Relaxed structures: NbW3S7Se

One point defect at a time was put into NbW3S7Se: Se-on-S antisite (site 2 of 7); S vacancy (site 4 of 7); S vacancy (site 5 of 7). The perfect cell has 36 atoms. Its lattice was held, and the atoms relaxed.

A neutral Se-on-S antisite (site 2 of 7) in NbW3S7Se (P3m1), 36-atom cell, relaxed in PBE+D3(BJ) (VASP):
{"group": "P31m", "cell": {"a": 5.549, "c": 24.245}, "sites": [["Nb", "1a", 0, 0, 0.8748], ["Nb", "2b", "1/3", "2/3", 0.8747], ["S", "1a", 0, 0, 0.1882], ["S", "1a", 0, 0, 0.5634], ["S", "1a", 0, 0, 0.6918], ["S", "2b", "1/3", "2/3", 0.0611], ["S", "2b", "1/3", "2/3", 0.1897], ["S", "2b", "1/3", "2/3", 0.5634], ["S", "2b", "1/3", "2/3", 0.6918], ["S", "3c", 0, 0.6661, 0.9406], ["S", "3c", 0, 0.6668, 0.3072], ["S", "3c", 0, 0.6668, 0.8088], ["Se", "1a", 0, 0, 0.0543], ["Se", "3c", 0, 0.6666, 0.4419], ["W", "1a", 0, 0, 0.3707], ["W", "2b", "1/3", "2/3", 0.3707], ["W", "3c", 0, 0.6633, 0.1253], ["W", "3c", 0, 0.6667, 0.6276]]}

A neutral S vacancy (site 4 of 7) in NbW3S7Se (P3m1), 36-atom cell, relaxed in PBE+D3(BJ) (VASP):
{"group": "P31m", "cell": {"a": 5.549, "c": 24.245}, "sites": [["Nb", "3c", 0, 0.3527, 0.8774], ["S", "1a", 0, 0, 0.3067], ["S", "1a", 0, 0, 0.934], ["S", "2b", "1/3", "2/3", 0.3067], ["S", "2b", "1/3", "2/3", 0.8096], ["S", "2b", "1/3", "2/3", 0.9442], ["S", "3c", 0, 0.3328, 0.059], ["S", "3c", 0, 0.3329, 0.6923], ["S", "3c", 0, 0.3335, 0.5638], ["S", "3c", 0, 0.3335, 0.1873], ["Se", "1a", 0, 0, 0.4415], ["Se", "2b", "1/3", "2/3", 0.4415], ["W", "1a", 0, 0, 0.1232], ["W", "1a", 0, 0, 0.6279], ["W", "2b", "1/3", "2/3", 0.1231], ["W", "2b", "1/3", "2/3", 0.6281], ["W", "3c", 0, 0.3333, 0.3703]]}

A neutral S vacancy (site 5 of 7) in NbW3S7Se (P3m1), 36-atom cell, relaxed in PBE+D3(BJ) (VASP):
{"group": "P31m", "cell": {"a": 5.549, "c": 24.245}, "sites": [["Nb", "1a", 0, 0, 0.8757], ["Nb", "2b", "1/3", "2/3", 0.8755], ["S", "1a", 0, 0, 0.0595], ["S", "1a", 0, 0, 0.1878], ["S", "1a", 0, 0, 0.691], ["S", "2b", "1/3", "2/3", 0.0595], ["S", "2b", "1/3", "2/3", 0.1878], ["S", "2b", "1/3", "2/3", 0.5637], ["S", "2b", "1/3", "2/3", 0.6915], ["S", "3c", 0, 0.6664, 0.3071], ["S", "3c", 0, 0.6665, 0.9415], ["S", "3c", 0, 0.667, 0.8096], ["Se", "3c", 0, 0.6674, 0.442], ["W", "1a", 0, 0, 0.3706], ["W", "2b", "1/3", "2/3", 0.3708], ["W", "3c", 0, "2/3", 0.1237], ["W", "3c", 0, 0.6711, 0.6275]]}
